Relaxed structures: Li2SbOF5

Biaxial strain was applied to Li2SbOF5 in the (0001) plane. Positive strain is tensile. Indices refer to the conventional cell of the ordered crystal (P31). The atoms and the rest of the lattice relaxed, so that the only stress is the imposed one.

Li2SbOF5 (P31), -1.6% biaxial strain in the (0001) plane, relaxed in PBE (VASP):
{"group": "P3_1", "cell": {"a": 5.01, "c": 13.96}, "sites": [["F", "3a", 0.334, 0.3192, 0.9174], ["F", "3a", 0.3447, 0.0186, 0.7483], ["F", "3a", 0.3508, 0.3438, 0.5824], ["F", "3a", 0.3514, 0.0106, 0.4147], ["F", "3a", 0.3903, 0.3361, 0.2593], ["Li", "3a", 0.0057, 0.0155, 0.4925], ["Li", "3a", 0.3125, 0.6537, 0.4928], ["O", "3a", 0.0023, 0.3322, 0.4186], ["Sb", "3a", 0.6287, 0.2956, 0.0072]]}

Li2SbOF5 (P31), -0.8% biaxial strain in the (0001) plane, relaxed in PBE (VASP):
{"group": "P3_1", "cell": {"a": 5.051, "c": 13.908}, "sites": [["F", "3a", 0.3332, 0.3191, 0.9175], ["F", "3a", 0.3477, 0.0242, 0.7485], ["F", "3a", 0.354, 0.3461, 0.5824], ["F", "3a", 0.3553, 0.0105, 0.4152], ["F", "3a", 0.3931, 0.3338, 0.2598], ["Li", "3a", 0.0061, 0.9911, 0.1583], ["Li", "3a", 0.3124, 0.6511, 0.4923], ["O", "3a", 0.0027, 0.3305, 0.4186], ["Sb", "3a", 0.6255, 0.2942, 0.0074]]}

Li2SbOF5 (P31), +0.8% biaxial strain in the (0001) plane, relaxed in PBE (VASP):
{"group": "P3_1", "cell": {"a": 5.133, "c": 13.818}, "sites": [["F", "3a", 0.3311, 0.3187, 0.9177], ["F", "3a", 0.3532, 0.036, 0.7486], ["F", "3a", 0.3607, 0.3519, 0.5823], ["F", "3a", 0.3638, 0.0103, 0.4165], ["F", "3a", 0.3993, 0.3293, 0.2612], ["Li", "3a", 0.0161, 0.0135, 0.4891], ["Li", "3a", 0.3117, 0.6457, 0.4915], ["O", "3a", 0.0038, 0.3271, 0.4186], ["Sb", "3a", 0.6185, 0.2908, 0.0077]]}

Li2SbOF5 (P31), +1.6% biaxial strain in the (0001) plane, relaxed in PBE (VASP):
{"group": "P3_1", "cell": {"a": 5.173, "c": 13.789}, "sites": [["F", "3a", 0.3285, 0.3182, 0.9179], ["F", "3a", 0.3567, 0.0441, 0.7486], ["F", "3a", 0.3659, 0.357, 0.5823], ["F", "3a", 0.3688, 0.0092, 0.4172], ["F", "3a", 0.403, 0.3257, 0.2622], ["Li", "3a", 0.0203, 0.0109, 0.487], ["Li", "3a", 0.311, 0.6419, 0.4914], ["O", "3a", 0.0049, 0.3243, 0.4187], ["Sb", "3a", 0.6131, 0.2884, 0.0079]]}

Li2SbOF5 (P31), +1.6% biaxial strain in the (0001) plane, other dimensions held, relaxed in PBE (VASP):
{"group": "P3_1", "cell": {"a": 5.173, "c": 13.857}, "sites": [["F", "3a", 0.3259, 0.3173, 0.918], ["F", "3a", 0.3585, 0.0479, 0.7485], ["F", "3a", 0.3686, 0.3607, 0.5825], ["F", "3a", 0.3706, 0.0077, 0.4175], ["F", "3a", 0.4039, 0.3233, 0.2629], ["Li", "3a", 0.0218, 0.0084, 0.4858], ["Li", "3a", 0.3108, 0.6398, 0.4914], ["O", "3a", 0.0057, 0.3224, 0.4187], ["Sb", "3a", 0.6099, 0.2872, 0.0079]]}
